Cubic Cs2PbSnCl6 from first principles

This crystal was derived from Cs2PbSnBr6 (Fm-3m; itself made from CsPbBr3 by substitution) by replacing Br by Cl.

Method
Structure relaxed by r2SCAN in the program VASP. Also run on that structure: the hybrid PBE0@PBE (GPAW). Relaxed separately: PBEsol (GPAW).

Computing times, on virtual CPUs of a shared Intel Xeon server
Method | k-points | One run
r2SCAN (VASP) | 4×4×4 | not given
r2SCAN (GPAW) | 4×4×4 | 2.4 min on 8 CPUs
PBEsol (GPAW) | 4×4×4 | 2.5 min on 2 CPUs
MS2 (GPAW) | 4×4×4 | 5.8 min on 2 CPUs
PBE0@PBE (GPAW) | 2×2×2 | 2 min on 2 CPUs
One run is the wall time to compute the 10-atom cell from scratch, at fixed geometry with those k-points, plus any analysis of its bands, orbitals and charges, which differs between methods.

A machine-learned potential finds that this structure, once disturbed, distorts and gains at least 8 meV per atom. Spin-orbit coupling is left out of the properties listed below, though the crystal holds Pb.

Structure
The crystal is cubic (Fm-3m). Its primitive cell in JSON:
{"lattice_angstrom": [[5.6158, 0.0, 5.6158], [5.6158, 0.0, -5.6158], [-5.6158, 5.6158, 0.0]], "species": ["Cl", "Cl", "Cl", "Cl", "Cl", "Cl", "Sn", "Cs", "Cs", "Pb"], "fractional": [[0.2526, 0.2526, 0.0], [0.2526, 0.7474, 0.0], [0.2526, 0.2526, 0.5053], [0.7474, 0.7474, 0.0], [0.7474, 0.2526, 0.0], [0.7474, 0.7474, 0.4947], [0.5, 0.5, 0.0], [0.75, 0.25, 0.5], [0.25, 0.75, 0.5], [0.0, 0.0, 0.0]]}

Properties
Method | Band gap (eV) | Formation energy (eV/atom) | Volume per atom (Å³) | Harmonic-mean electron mass (m_e)
r2SCAN | 1.67 | −1.688 | 35.42 | 0.245
PBE0@PBE | 2.62 | n/a | n/a | n/a
PBEsol | 1.08 | −1.530 | 34.28 | 0.199

In r2SCAN the gap is direct; the valence edge is mainly Cl p and Sn s; the conduction edge is mainly Sn p and Pb p.

Stability
At 0 K, the machine-learned potential PET-MAD-S 1.6 finds it unstable, with imaginary vibration at the zone centre (down to 53i cm⁻¹).